Relaxed structures: LiAgGa2S4

In LiAgGa2S4, every Li atom was replaced by Na or K. Each began in the structure of LiAgGa2S4, and the atoms and the lattice relaxed within its symmetry.

LiAgGa2S4 (I-42m), relaxed in AM05 (VASP):
{"group": "I-42m", "cell": {"a": 5.259, "c": 11.793}, "sites": [["Ag", "2b", 0, 0, 0.5], ["Ga", "4d", 0, 0.5, 0.25], ["Li", "2a", 0, 0, 0], ["S", "8i", 0.2425, 0.2425, 0.8642]]}

LiAgGa2S4 (I-42m), relaxed in mBEEF (VASP):
{"group": "I-42m", "cell": {"a": 5.317, "c": 11.768}, "sites": [["Ag", "2b", 0, 0, 0.5], ["Ga", "4d", 0, 0.5, 0.25], ["Li", "2a", 0, 0, 0], ["S", "8i", 0.2394, 0.2394, 0.8631]]}

NaAgGa2S4 (I-42m), relaxed in r2SCAN (our DFT code):
{"group": "I-42m", "cell": {"a": 5.272, "c": 12.727}, "sites": [["Ag", "2b", 0, 0, 0.5], ["Ga", "4d", 0, 0.5, 0.25], ["Na", "2a", 0, 0, 0], ["S", "8i", 0.2434, 0.2434, 0.3555]]}

NaAgGa2S4 (I-42m), relaxed in PBEsol (our DFT code):
{"group": "I-42m", "cell": {"a": 5.255, "c": 12.58}, "sites": [["Ag", "2b", 0, 0, 0.5], ["Ga", "4d", 0, 0.5, 0.25], ["Na", "2a", 0, 0, 0], ["S", "8i", 0.2405, 0.2405, 0.3571]]}

KAgGa2S4 (I-42m), relaxed in PBEsol (our DFT code):
{"group": "I-42m", "cell": {"a": 5.3, "c": 13.251}, "sites": [["Ag", "2b", 0, 0, 0.5], ["Ga", "4d", 0, 0.5, 0.25], ["K", "2a", 0, 0, 0], ["S", "8i", 0.225, 0.225, 0.3502]]}

KAgGa2S4 (I-42m), relaxed in AM05 (VASP):
{"group": "I-42m", "cell": {"a": 5.328, "c": 13.282}, "sites": [["Ag", "2b", 0, 0, 0.5], ["Ga", "4d", 0, 0.5, 0.25], ["K", "2a", 0, 0, 0], ["S", "8i", 0.2246, 0.2246, 0.3494]]}

KAgGa2S4 (I-42m), relaxed in mBEEF (VASP):
{"group": "I-42m", "cell": {"a": 5.361, "c": 13.626}, "sites": [["Ag", "2b", 0, 0, 0.5], ["Ga", "4d", 0, 0.5, 0.25], ["K", "2a", 0, 0, 0], ["S", "8i", 0.229, 0.229, 0.3468]]}
